Monoclinic Zn2Si2PSb2As from first principles

This crystal was built from Zn2Si2PAs3 (C2) by replacing 66.7% of the As by Sb in an ordered pattern.

How was it computed?
The geometry is from PBEsol (VASP, 450 eV cutoff) under symmetry constraints. Single-point runs followed with PBEsol+SOC (GPAW). Values from the hybrid HSE06 (VASP) follow a separate relaxation.

Computing times, on virtual CPUs of a shared Intel Xeon server
Method | k-points | One run
PBEsol (VASP) | 5×5×5 | not given
PBEsol+SOC (GPAW) | 5×5×5 | 4.5 min on 2 CPUs
r2SCAN (GPAW) | 5×5×5 | 7.6 min on 8 CPUs
HSE06 (VASP) | 3×3×3 | not given
One run is the wall time to compute the 8-atom cell from scratch, at fixed geometry with those k-points, plus any analysis of its bands, orbitals and charges, which differs between methods. Semilocal runs correct the energies, forces and stresses of HSE06 (VASP) for a coarse k-mesh, and a single run's time leaves them out.

The formation energy's elemental references include orthorhombic P. The HSE06 k-mesh is coarse, which can put its gap about 0.05 eV off.

What does the calculation predict?
Property | PBEsol | HSE06 | PBEsol+SOC
Band gap (eV) | 0.34 | 1.10 | 0.20
Formation energy (eV/atom) | −0.041 | −0.132 | n/a
Volume per atom (Å³) | 23.41 | 23.75 | n/a
Bulk modulus (GPa) | 67 | n/a | n/a
Harmonic-mean electron mass (m_e) | 0.083 | 0.162 | n/a
Harmonic-mean hole mass (m_e) | 0.13 | 0.19 | n/a

In PBEsol the gap is direct. Hartree-Fock in the program VASP has no result, as it failed a test of convergence.

What is known of its stability?
At 0 K, PBEsol finds no imaginary vibration at the zone centre. Its PBEsol energy of mixing from Zn2Si2PAs3 and Zn2Si2PSb3 in the C2 structure is +31 meV/atom.

Where are the atoms?
The crystal is monoclinic (C2). Its primitive cell in POSCAR format:
Zn2Si2PSb2As
1.0
6.3276 -2.8929 0.0451
6.3276 2.8929 0.0451
-2.5805 0 5.0964
Si P Zn As Sb
2 1 2 1 2
Direct
0.5992 0.6298 0.3709
0.3702 0.4008 0.6291
0.2608 0.7392 0.5
0.1104 0.1083 0.8484
0.8917 0.8896 0.1516
0.7267 0.2733 0
0.4896 0.0104 0.248
0.9896 0.5104 0.752